Relaxed structures: BaCaHf2O6

A uniaxial stress strained BaCaHf2O6 along [010]. Positive strain is tensile. Indices refer to the conventional cell of the ordered crystal (Pm). On the tetragonal axes of the simpler crystal in which Ca and Hf aren't told apart, [010] is of the type <100>. The atoms and the rest of the lattice relaxed, so that the only stress is the imposed one.

BaCaHf2O6 (Pm), +0.75% uniaxial strain along [010], relaxed in PBEsol:
{"group": "Pm", "cell": {"a": 4.154, "b": 5.862, "c": 5.804, "beta": 90.68}, "sites": [["Ba", "1a", 0.9981, 0, 0.9936], ["Ca", "1b", 0.8659, 0.5, 0.5169], ["Hf", "1a", 0.4995, 0, 0.494], ["Hf", "1b", 0.4977, 0.5, 0.9967], ["O", "1a", 0.016, 0, 0.4944], ["O", "1b", 0.0149, 0.5, 0.97], ["O", "2c", 0.5388, 0.2524, 0.7407], ["O", "2c", 0.544, 0.2547, 0.2476]]}

BaCaHf2O6 (Pm), +1.5% uniaxial strain along [010], relaxed in PBEsol:
{"group": "Pm", "cell": {"a": 4.145, "b": 5.906, "c": 5.792, "beta": 90.76}, "sites": [["Ba", "1a", 0.9991, 0, 0.9935], ["Ca", "1b", 0.8661, 0.5, 0.5196], ["Hf", "1a", 0.5014, 0, 0.4942], ["Hf", "1b", 0.4981, 0.5, 0.9973], ["O", "1a", 0.0164, 0, 0.4941], ["O", "1b", 0.0143, 0.5, 0.9669], ["O", "2c", 0.5378, 0.2522, 0.7408], ["O", "2c", 0.5433, 0.2549, 0.2475]]}

BaCaHf2O6 (Pm), +2.25% uniaxial strain along [010], relaxed in PBEsol:
{"group": "Pm", "cell": {"a": 4.137, "b": 5.949, "c": 5.78, "beta": 90.81}, "sites": [["Ba", "1a", 0, 0, 0.9936], ["Ca", "1b", 0.8658, 0.5, 0.5217], ["Hf", "1a", 0.5031, 0, 0.4944], ["Hf", "1b", 0.4985, 0.5, 0.9979], ["O", "1a", 0.0168, 0, 0.4936], ["O", "1b", 0.0139, 0.5, 0.9643], ["O", "2c", 0.537, 0.2519, 0.7409], ["O", "2c", 0.5428, 0.2551, 0.2475]]}

BaCaHf2O6 (Pm), +2.25% uniaxial strain along [010], other dimensions held, relaxed in PBEsol:
{"group": "Pm", "cell": {"a": 4.163, "b": 5.949, "c": 5.816, "beta": 90.62}, "sites": [["Ba", "1a", 0.9985, 0, 0.9935], ["Ca", "1b", 0.8583, 0.5, 0.516], ["Hf", "1a", 0.5024, 0, 0.4943], ["Hf", "1b", 0.4986, 0.5, 0.9971], ["O", "1a", 0.0182, 0, 0.4937], ["O", "1b", 0.0158, 0.5, 0.9704], ["O", "2c", 0.5393, 0.2521, 0.7409], ["O", "2c", 0.5436, 0.2549, 0.2477]]}
